Relaxed structures: SbVC2

One point defect at a time was put into SbVC2: C vacancy (4-fold site); Sb-on-V antisite; V-on-Sb antisite. The perfect cell has 28 atoms. Its lattice was held, and the atoms relaxed.

SbVC2 (R3m), relaxed in PBE (VASP):
{"group": "R3m", "cell": {"a": 3.299, "c": 23.761}, "sites": [["C", "3a", 0, 0, 0.0287], ["C", "3a", 0, 0, 0.4604], ["Sb", "3a", 0, 0, 0.6495], ["V", "3a", 0, 0, 0.1114]]}

A neutral C vacancy (4-fold site) in SbVC2 (R3m), 28-atom cell, relaxed in PBE (VASP):
{"group": "R3", "cell": {"a": 8.729, "c": 23.761}, "sites": [["C", "3a", 0, 0, 0.4579], ["C", "9b", 0.0302, 0.2213, 0.6938], ["C", "9b", 0.0477, 0.2368, 0.1225], ["C", "9b", 0.1419, 0.7136, 0.4586], ["C", "9b", 0.1518, 0.7079, 0.0263], ["Sb", "3a", 0, 0, 0.6437], ["Sb", "9b", 0.0473, 0.2393, 0.3113], ["Sb", "9b", 0.1598, 0.7128, 0.6741], ["V", "3a", 0, 0, 0.1057], ["V", "9b", 0.0471, 0.2369, 0.776], ["V", "9b", 0.1426, 0.7135, 0.1088]]}

A neutral Sb-on-V antisite in SbVC2 (R3m), 28-atom cell, relaxed in PBE (VASP):
{"group": "R3", "cell": {"a": 8.729, "c": 23.761}, "sites": [["C", "3a", 0, 0, 0.0328], ["C", "3a", 0, 0, 0.5936], ["C", "9b", 0.0479, 0.2391, 0.2664], ["C", "9b", 0.0524, 0.2605, 0.7021], ["C", "9b", 0.1343, 0.7032, 0.0331], ["C", "9b", 0.1413, 0.7145, 0.5994], ["Sb", "3a", 0, 0, 0.2214], ["Sb", "3a", 0, 0, 0.6845], ["Sb", "9b", 0.0471, 0.2375, 0.8875], ["Sb", "9b", 0.141, 0.7158, 0.2187], ["V", "9b", 0.0361, 0.2287, 0.3494], ["V", "9b", 0.1448, 0.7107, 0.6825]]}

A neutral V-on-Sb antisite in SbVC2 (R3m), 28-atom cell, spin-polarized, relaxed in PBE (VASP):
{"group": "R3", "cell": {"a": 8.729, "c": 23.761}, "sites": [["C", "3a", 0, 0, 0.3097], ["C", "3a", 0, 0, 0.745], ["C", "9b", 0.0482, 0.2379, 0.9806], ["C", "9b", 0.074, 0.24, 0.4138], ["C", "9b", 0.1445, 0.7151, 0.311], ["C", "9b", 0.1619, 0.7168, 0.7367], ["Sb", "9b", 0.0517, 0.2448, 0.5997], ["Sb", "9b", 0.1411, 0.7186, 0.933], ["V", "3a", 0, 0, 0.0054], ["V", "3a", 0, 0, 0.3935], ["V", "9b", 0.0567, 0.2655, 0.0638], ["V", "9b", 0.1362, 0.7019, 0.3935]]}
